Relaxed structures: WP2

In WP2, one P atom in 24 (8-fold site) was replaced by As or Se. All runs used one cell of 36 atoms, in which the atoms and the lattice relaxed.

As substituting for P (8-fold site) in WP2 (C2/m), 1 in 24, relaxed in r2SCAN:
36
Lattice="4.7961 -5.4035 -3.6984 -4.7961 -5.4035 -3.6984 0 4.1627 -7.4263" pbc="T T T"
P 0 -7.034 -13.792
As 0 -3.767 -11.867
P 0 -6.144 -10.374
P -1.604 -1.633 -10.1
P 1.604 -1.633 -10.1
W -1.628 -4.102 -9.921
W 1.628 -4.102 -9.921
W 0 -7.954 -8.571
W -3.182 -0.483 -8.591
W 0 -0.472 -8.594
W 3.182 -0.483 -8.591
P -3.203 -2.938 -8.426
P 0 -2.936 -8.443
P 3.203 -2.938 -8.426
P -1.607 -5.904 -8.153
P 1.607 -5.904 -8.153
P -1.592 1.569 -8.159
P 1.592 1.569 -8.159
P -1.609 -8.226 -6.674
P 1.609 -8.226 -6.674
P -1.594 -0.74 -6.675
P 1.594 -0.74 -6.675
P -3.201 -3.714 -6.378
P 0 -3.694 -6.394
P 3.201 -3.714 -6.378
W 0 -6.137 -6.273
W -3.198 -6.179 -6.231
W 3.198 -6.179 -6.231
W 0 1.307 -6.246
W -1.596 -2.55 -4.877
W 1.596 -2.55 -4.877
P -1.599 -5.012 -4.732
P 1.599 -5.012 -4.732
P 0 -0.508 -4.446
P 0 -2.821 -2.963
P 0 0.383 -1.023

As substituting for P (8-fold site) in WP2 (C2/m), 1 in 24, relaxed in PBEsol:
36
Lattice="4.7333 -5.3874 -3.6906 -4.7333 -5.3874 -3.6906 0 4.1455 -7.4036" pbc="T T T"
P 0 -7.022 -13.756
As 0 -3.74 -11.839
P 0 -6.143 -10.341
P -1.583 -1.637 -10.071
P 1.583 -1.637 -10.071
W -1.606 -4.096 -9.897
W 1.606 -4.096 -9.897
W -3.142 -0.483 -8.565
W 0 -0.472 -8.568
W 3.142 -0.483 -8.565
W 0 -7.93 -8.549
P -3.162 -2.927 -8.405
P 0 -2.925 -8.423
P 3.162 -2.927 -8.405
P -1.587 -5.874 -8.141
P 1.587 -5.874 -8.141
P -1.571 1.577 -8.143
P 1.571 1.577 -8.143
P -1.588 -8.221 -6.652
P 1.588 -8.221 -6.652
P -1.572 -0.757 -6.649
P 1.572 -0.757 -6.649
P -3.159 -3.71 -6.36
P 0 -3.689 -6.377
P 3.159 -3.71 -6.36
W 0 -6.119 -6.263
W -3.155 -6.164 -6.218
W 3.155 -6.164 -6.218
W 0 1.299 -6.23
W -1.575 -2.542 -4.862
W 1.575 -2.542 -4.862
P -1.577 -4.992 -4.722
P 1.577 -4.992 -4.722
P 0 -0.492 -4.442
P 0 -2.828 -2.947
P 0 0.386 -1.022

Se substituting for P (8-fold site) in WP2 (C2/m), 1 in 24, relaxed in r2SCAN:
36
Lattice="4.8113 -5.41 -3.6987 -4.8113 -5.41 -3.6987 0 4.161 -7.4172" pbc="T T T"
P 0 -7.038 -13.779
Se 0 -3.769 -11.833
P 0 -6.187 -10.375
P -1.614 -1.636 -10.083
P 1.614 -1.636 -10.083
W -1.653 -4.112 -9.929
W 1.653 -4.112 -9.929
W 0 -7.957 -8.558
W -3.171 -0.492 -8.579
W 0 -0.478 -8.585
W 3.171 -0.492 -8.579
P -3.207 -2.944 -8.419
P 0 -2.949 -8.443
P 3.207 -2.944 -8.419
P -1.581 1.565 -8.154
P 1.581 1.565 -8.154
P -1.614 -5.91 -8.147
P 1.614 -5.91 -8.147
P -1.65 -8.253 -6.697
P 1.65 -8.253 -6.697
P -1.588 -0.739 -6.664
P 1.588 -0.739 -6.664
P -3.208 -3.719 -6.371
P 0 -3.709 -6.396
P 3.208 -3.719 -6.371
W 0 -6.137 -6.27
W -3.206 -6.185 -6.231
W 3.206 -6.185 -6.231
W 0 1.314 -6.237
W -1.593 -2.557 -4.873
W 1.593 -2.557 -4.873
P -1.603 -5.02 -4.733
P 1.603 -5.02 -4.733
P 0 -0.511 -4.443
P 0 -2.823 -2.959
P 0 0.386 -1.023

Se substituting for P (8-fold site) in WP2 (C2/m), 1 in 24, relaxed in PBEsol:
36
Lattice="4.745 -5.3951 -3.6935 -4.745 -5.3951 -3.6935 0 4.1404 -7.3934" pbc="T T T"
P 0 -7.034 -13.748
Se 0 -3.749 -11.812
P 0 -6.186 -10.346
P -1.59 -1.644 -10.055
P 1.59 -1.644 -10.055
W -1.621 -4.107 -9.908
W 1.621 -4.107 -9.908
W -3.136 -0.496 -8.554
W 0 -0.482 -8.558
W 3.136 -0.496 -8.554
W 0 -7.936 -8.542
P -3.165 -2.936 -8.402
P 0 -2.939 -8.422
P 3.165 -2.936 -8.402
P -1.59 -5.885 -8.14
P 1.59 -5.885 -8.14
P -1.562 1.569 -8.139
P 1.562 1.569 -8.139
P -1.623 -8.249 -6.675
P 1.623 -8.249 -6.675
P -1.569 -0.759 -6.639
P 1.569 -0.759 -6.639
P -3.164 -3.717 -6.356
P 0 -3.705 -6.377
P 3.164 -3.717 -6.356
W 0 -6.125 -6.26
W -3.16 -6.172 -6.222
W 3.16 -6.172 -6.222
W 0 1.301 -6.222
W -1.574 -2.551 -4.86
W 1.574 -2.551 -4.86
P -1.581 -5.003 -4.725
P 1.581 -5.003 -4.725
P 0 -0.496 -4.44
P 0 -2.832 -2.945
P 0 0.387 -1.024
